Relaxed structures: Ga4AsSb3

In Ga4AsSb3, every As atom was replaced by N or P. Each began in the structure of Ga4AsSb3, and the atoms and the lattice relaxed within its symmetry.

Ga4NSb3 (Amm2), unstable to distortion according to a learned potential, relaxed in PBE (VASP):
{"group": "Amm2", "cell": {"a": 4.123, "b": 8.329, "c": 11.583}, "sites": [["Ga", "2b", 0.5, 0, 0.0054], ["Ga", "2b", 0.5, 0, 0.4587], ["Ga", "4d", 0, 0.1983, 0.27], ["N", "2a", 0, 0, 0.3709], ["Sb", "2a", 0, 0, 0.868], ["Sb", "4e", 0.5, 0.2424, 0.6285]]}

Ga4PSb3 (Amm2), relaxed in PBE (VASP):
{"group": "Amm2", "cell": {"a": 4.273, "b": 8.55, "c": 12.097}, "sites": [["Ga", "2b", 0.5, 0, 0.4874], ["Ga", "2b", 0.5, 0, 0.9998], ["Ga", "4d", 0, 0.2333, 0.2569], ["P", "2a", 0, 0, 0.3749], ["Sb", "2a", 0, 0, 0.8735], ["Sb", "4e", 0.5, 0.2494, 0.1253]]}

Ga4PSb3 (Amm2), held on the lattice of Ga4AsSb3, relaxed in PBE (VASP):
{"group": "Amm2", "cell": {"a": 4.322, "b": 8.645, "c": 12.19}, "sites": [["Ga", "2b", 0.5, 0, 0.4876], ["Ga", "2b", 0.5, 0, 0.9998], ["Ga", "4d", 0, 0.2335, 0.2568], ["P", "2a", 0, 0, 0.3746], ["Sb", "2a", 0, 0, 0.8738], ["Sb", "4e", 0.5, 0.249, 0.1254]]}
